Relaxed structures: ZnSeF

In ZnSeF, a fraction x of the Se atoms was replaced by S. Every composition used one cell of 12 atoms with 4 of these sites, and the atoms and the lattice relaxed.

ZnSeF (C2), relaxed in r2SCAN:
{"group": "C2", "cell": {"a": 8.451, "b": 6.362, "c": 5.933, "beta": 127.87}, "sites": [["F", "2a", 0, 0.1164, 0], ["F", "2b", 0, 0.1474, 0.5], ["Se", "4c", 0.0279, 0.6362, 0.3242], ["Zn", "4c", 0.1339, 0.9994, 0.3751]]}

Zn4Se3SF4 (P1), relaxed in PBEsol:
12
Lattice="2.702 -2.1139 -4.7227 -3.8035 -5.0438 -0.0867 -3.9537 2.894 -4.6646" pbc="T T T"
Se -3.3 -0.513 -7.886
Zn -5.141 -4.164 -7.739
F -0.613 -2.416 -7.086
Zn -2.45 -2.27 -6.486
Se -3.237 -4.548 -6.3
F -7.228 -1.593 -4.778
F -2.133 -1.577 -4.721
S -4.54 -3.382 -3.091
Zn -2.685 -2.04 -2.939
F -1.894 -5.327 -2.543
Zn -3.709 -5.139 -1.879
Se -0.74 -2.346 -1.564

Zn2SeSF2 (P1), relaxed in r2SCAN:
12
Lattice="2.7106 -2.2046 -4.7968 -3.7905 -5.0201 -0.1814 -3.8842 2.7472 -4.5728" pbc="T T T"
S -3.217 -0.619 -7.752
Zn -1.317 0.688 -7.598
Zn -2.383 -2.393 -6.555
Se -3.162 -4.684 -6.383
F -7.212 -1.766 -4.764
F -2.02 -1.732 -4.785
S -4.525 -3.4 -3.158
Zn -2.626 -2.094 -3.004
F -1.891 -5.347 -2.657
F -3.294 -0.361 -2.454
Zn 0.099 -0.154 -1.78
Se -0.68 -2.445 -1.607

Zn2SeSF2 (P1), relaxed in PBEsol:
12
Lattice="2.659 -2.1703 -4.7888 -3.7804 -5.01 -0.1849 -3.9148 2.7724 -4.6553" pbc="T T T"
S -3.259 -0.583 -7.809
Zn -1.378 0.727 -7.666
Zn -2.447 -2.345 -6.601
Se -3.237 -4.619 -6.433
F -7.228 -1.738 -4.85
F -2.051 -1.704 -4.824
S -4.521 -3.389 -3.18
Zn -2.641 -2.079 -3.036
F -1.901 -5.308 -2.664
F -3.298 -0.331 -2.504
Zn 0.071 -0.141 -1.786
Se -0.719 -2.415 -1.619

Zn4SeS3F4 (P1), relaxed in PBEsol:
12
Lattice="2.686 -2.1204 -4.8522 -3.7605 -4.9896 -0.1065 -3.8018 2.7633 -4.6585" pbc="T T T"
S -3.177 -0.537 -7.823
Zn -1.263 0.737 -7.74
F -0.525 -2.456 -7.212
Zn -2.354 -2.274 -6.57
Se -3.115 -4.56 -6.415
F -7.122 -1.827 -4.792
F -2.044 -1.613 -4.789
S -4.436 -3.364 -3.113
Zn -2.557 -2.058 -2.988
F -1.859 -5.262 -2.652
S -0.638 -2.343 -1.765
Zn 0.097 -0.172 -1.835

ZnSF (C2), relaxed in r2SCAN:
{"group": "C2", "cell": {"a": 8.053, "b": 6.224, "c": 5.969, "beta": 127.33}, "sites": [["F", "2a", 0, 0.0986, 0], ["F", "2b", 0, 0.154, 0.5], ["S", "4c", 0.0332, 0.646, 0.3536], ["Zn", "4c", 0.1388, 0.9953, 0.3768]]}

ZnSF (C2), relaxed in PBEsol:
{"group": "C2", "cell": {"a": 8.025, "b": 6.217, "c": 5.987, "beta": 126.58}, "sites": [["F", "2a", 0, 0.0946, 0], ["F", "2b", 0, 0.1562, 0.5], ["S", "4c", 0.0375, 0.6468, 0.3583], ["Zn", "4c", 0.1389, 0.9953, 0.3756]]}
